LiNbCl6 (R-3)

LiNbCl6 was modelled from LiNbF6 (R-3) by replacing F by Cl.

Method
Structure relaxed by PBEsol in the program Quantum ESPRESSO. Also run on that structure: G0W0@PBE (VASP). Relaxed separately: the machine-learned potential SevenNet-l3i5.

Computing times, on virtual CPUs of a shared server
Method | k-points | One run
PBEsol (Quantum ESPRESSO) | 5×5×5 | 2.3 min on 6 CPUs
revTPSS (VASP) | 5×5×5 | not given
PBE0@PBE (GPAW) | 3×3×3 | not given
G0W0@PBE (VASP) | 2×2×2 | not given
SevenNet-l3i5 | n/a | under 1 s on 1 CPU
One run is the wall time to compute the 8-atom cell from scratch, at fixed geometry with those k-points, plus any analysis of its bands, orbitals and charges, which differs between methods.

The G0W0@PBE gap is rough, as its k-mesh is coarse. In PBEsol, the valence edge lies off the points of symmetry and was only roughly located, which at times puts the hole mass 10% or more off.

Structure
The crystal is trigonal (R-3). Its primitive cell in fractional coordinates:
a, b, c = 6.642, 6.642, 6.642 Å; α, β, γ = 55.66°, 55.66°, 55.66°
Li 0.5 0.5 0.5
Cl 0.0871 0.7667 0.3881
Cl 0.3881 0.0871 0.7667
Cl 0.7667 0.3881 0.0871
Cl 0.9129 0.2333 0.6119
Cl 0.6119 0.9129 0.2333
Cl 0.2333 0.6119 0.9129
Nb 0 0 0

Li has 6 Cl at 2.56 Å; Nb has 6 Cl at 2.35 Å.

Properties
Band gap (eV): PBEsol gives 2.09, G0W0@PBE gives 3.89
Formation energy (eV/atom): PBEsol gives −1.454, SevenNet-l3i5 gives −1.387
Volume per atom (Å³): PBEsol gives 23.29, SevenNet-l3i5 gives 25.96
Bulk modulus (GPa): SevenNet-l3i5 gives 10
Harmonic-mean electron mass (m_e): PBEsol gives 1.497
Harmonic-mean hole mass (m_e): PBEsol gives 1.40

In PBEsol the gap is indirect; the valence edge is mainly Cl p; the conduction edge is mainly Nb d. PW91 in the program VASP disagrees on the harmonic-mean hole mass, giving 2.85 m_e. Local-orbital PBE in the program SIESTA disagrees on the harmonic-mean hole mass, giving 2.80 m_e.

Stability
At 0 K, PBEsol in the program VASP finds no imaginary vibration at the zone centre.